Relaxed structures: CdZn3SeTe3

Hydrostatic pressure was applied to CdZn3SeTe3. The atoms and the lattice relaxed at each pressure.

CdZn3SeTe3 (P3m1), relaxed in r2SCAN (our DFT code):
{"group": "P3m1", "cell": {"a": 4.308, "c": 14.275}, "sites": [["Cd", "1a", 0, 0, 0.2646], ["Se", "1a", 0, 0, 0.4498], ["Te", "1a", 0, 0, 0.9323], ["Te", "1c", "2/3", "1/3", 0.1798], ["Te", "1c", "2/3", "1/3", 0.6837], ["Zn", "1a", 0, 0, 0.7469], ["Zn", "1c", "2/3", "1/3", 0.4978], ["Zn", "1c", "2/3", "1/3", 0.9951]]}

CdZn3SeTe3 (P3m1), relaxed in PBE (CP2K):
{"group": "P3m1", "cell": {"a": 4.378, "c": 14.473}, "sites": [["Cd", "1a", 0, 0, 0.2642], ["Se", "1a", 0, 0, 0.4498], ["Te", "1a", 0, 0, 0.9326], ["Te", "1c", "2/3", "1/3", 0.1799], ["Te", "1c", "2/3", "1/3", 0.6842], ["Zn", "1a", 0, 0, 0.7474], ["Zn", "1c", "2/3", "1/3", 0.4978], ["Zn", "1c", "2/3", "1/3", 0.9941]]}

CdZn3SeTe3 (P3m1), at 1.5 GPa, relaxed in PBEsol (our DFT code):
{"group": "P3m1", "cell": {"a": 4.23, "c": 14.037}, "sites": [["Cd", "1a", 0, 0, 0.2655], ["Se", "1a", 0, 0, 0.4504], ["Te", "1a", 0, 0, 0.9322], ["Te", "1c", "2/3", "1/3", 0.1796], ["Te", "1c", "2/3", "1/3", 0.6833], ["Zn", "1a", 0, 0, 0.7468], ["Zn", "1c", "2/3", "1/3", 0.497], ["Zn", "1c", "2/3", "1/3", 0.9951]]}

CdZn3SeTe3 (P3m1), at 1.5 GPa, relaxed in PBE (CP2K):
{"group": "P3m1", "cell": {"a": 4.325, "c": 14.339}, "sites": [["Cd", "1a", 0, 0, 0.265], ["Se", "1a", 0, 0, 0.4503], ["Te", "1a", 0, 0, 0.9324], ["Te", "1c", "2/3", "1/3", 0.1794], ["Te", "1c", "2/3", "1/3", 0.6838], ["Zn", "1a", 0, 0, 0.7474], ["Zn", "1c", "2/3", "1/3", 0.4976], ["Zn", "1c", "2/3", "1/3", 0.9941]]}

CdZn3SeTe3 (P3m1), at 3 GPa, relaxed in PBEsol (our DFT code):
{"group": "P3m1", "cell": {"a": 4.191, "c": 13.939}, "sites": [["Cd", "1a", 0, 0, 0.2662], ["Se", "1a", 0, 0, 0.4509], ["Te", "1a", 0, 0, 0.9319], ["Te", "1c", "2/3", "1/3", 0.1793], ["Te", "1c", "2/3", "1/3", 0.6831], ["Zn", "1a", 0, 0, 0.7468], ["Zn", "1c", "2/3", "1/3", 0.4968], ["Zn", "1c", "2/3", "1/3", 0.995]]}

CdZn3SeTe3 (P3m1), at 3 GPa, relaxed in PBE (CP2K):
{"group": "P3m1", "cell": {"a": 4.281, "c": 14.226}, "sites": [["Cd", "1a", 0, 0, 0.2657], ["Se", "1a", 0, 0, 0.4508], ["Te", "1a", 0, 0, 0.932], ["Te", "1c", "2/3", "1/3", 0.179], ["Te", "1c", "2/3", "1/3", 0.6835], ["Zn", "1a", 0, 0, 0.7473], ["Zn", "1c", "2/3", "1/3", 0.4975], ["Zn", "1c", "2/3", "1/3", 0.9941]]}

CdZn3SeTe3 (P3m1), at 4.5 GPa, relaxed in PBEsol (our DFT code):
{"group": "P3m1", "cell": {"a": 4.156, "c": 13.853}, "sites": [["Cd", "1a", 0, 0, 0.2669], ["Se", "1a", 0, 0, 0.4514], ["Te", "1a", 0, 0, 0.9316], ["Te", "1c", "2/3", "1/3", 0.1789], ["Te", "1c", "2/3", "1/3", 0.6828], ["Zn", "1a", 0, 0, 0.7468], ["Zn", "1c", "2/3", "1/3", 0.4966], ["Zn", "1c", "2/3", "1/3", 0.995]]}

CdZn3SeTe3 (P3m1), at 4.5 GPa, relaxed in r2SCAN (our DFT code):
{"group": "P3m1", "cell": {"a": 4.188, "c": 13.971}, "sites": [["Cd", "1a", 0, 0, 0.2667], ["Se", "1a", 0, 0, 0.4511], ["Te", "1a", 0, 0, 0.9316], ["Te", "1c", "2/3", "1/3", 0.1787], ["Te", "1c", "2/3", "1/3", 0.6829], ["Zn", "1a", 0, 0, 0.7469], ["Zn", "1c", "2/3", "1/3", 0.4973], ["Zn", "1c", "2/3", "1/3", 0.9948]]}

CdZn3SeTe3 (P3m1), at 4.5 GPa, relaxed in PBE (CP2K):
{"group": "P3m1", "cell": {"a": 4.241, "c": 14.125}, "sites": [["Cd", "1a", 0, 0, 0.2665], ["Se", "1a", 0, 0, 0.4514], ["Te", "1a", 0, 0, 0.9316], ["Te", "1c", "2/3", "1/3", 0.1785], ["Te", "1c", "2/3", "1/3", 0.6834], ["Zn", "1a", 0, 0, 0.7472], ["Zn", "1c", "2/3", "1/3", 0.4976], ["Zn", "1c", "2/3", "1/3", 0.9937]]}
